Relaxed structures: Sr2TiNbO6

Biaxial strain was applied to Sr2TiNbO6 in the (100) plane. Positive strain is tensile. Indices refer to the conventional cell of the ordered crystal (P4/mmm). The atoms and the rest of the lattice relaxed, so that the only stress is the imposed one.

Sr2TiNbO6 (P4/mmm), -0.8% biaxial strain in the (100) plane, relaxed in PBE:
{"group": "Pmmm", "cell": {"a": 3.973, "b": 4.023, "c": 7.937}, "sites": [["Nb", "1a", 0, 0, 0], ["O", "1b", 0.5, 0, 0], ["O", "1d", 0.5, 0, 0.5], ["O", "1e", 0, 0.5, 0], ["O", "1g", 0, 0.5, 0.5], ["O", "2q", 0, 0, 0.2517], ["Sr", "2t", 0.5, 0.5, 0.2654], ["Ti", "1c", 0, 0, 0.5]]}

Sr2TiNbO6 (P4/mmm), +0.8% biaxial strain in the (100) plane, relaxed in PBE:
{"group": "Pmmm", "cell": {"a": 3.988, "b": 4.037, "c": 8.065}, "sites": [["Nb", "1a", 0, 0, 0], ["O", "1b", 0.5, 0, 0], ["O", "1d", 0.5, 0, 0.5], ["O", "1e", 0, 0.5, 0], ["O", "1g", 0, 0.5, 0.5], ["O", "2q", 0, 0, 0.2511], ["Sr", "2t", 0.5, 0.5, 0.2662], ["Ti", "1c", 0, 0, 0.5]]}

Sr2TiNbO6 (P4/mmm), +1.6% biaxial strain in the (100) plane, relaxed in PBE:
{"group": "Pmmm", "cell": {"a": 3.972, "b": 4.069, "c": 8.129}, "sites": [["Nb", "1a", 0, 0, 0], ["O", "1b", 0.5, 0, 0], ["O", "1d", 0.5, 0, 0.5], ["O", "1e", 0, 0.5, 0], ["O", "1g", 0, 0.5, 0.5], ["O", "2q", 0, 0, 0.2507], ["Sr", "2t", 0.5, 0.5, 0.2667], ["Ti", "1c", 0, 0, 0.5]]}

Sr2TiNbO6 (P4/mmm), +1.6% biaxial strain in the (100) plane, other dimensions held, relaxed in PBE:
{"group": "Pmmm", "cell": {"a": 4.005, "b": 4.069, "c": 8.129}, "sites": [["Nb", "1a", 0, 0, 0], ["O", "1b", 0.5, 0, 0], ["O", "1d", 0.5, 0, 0.5], ["O", "1e", 0, 0.5, 0], ["O", "1g", 0, 0.5, 0.5], ["O", "2q", 0, 0, 0.2506], ["Sr", "2t", 0.5, 0.5, 0.2667], ["Ti", "1c", 0, 0, 0.5]]}
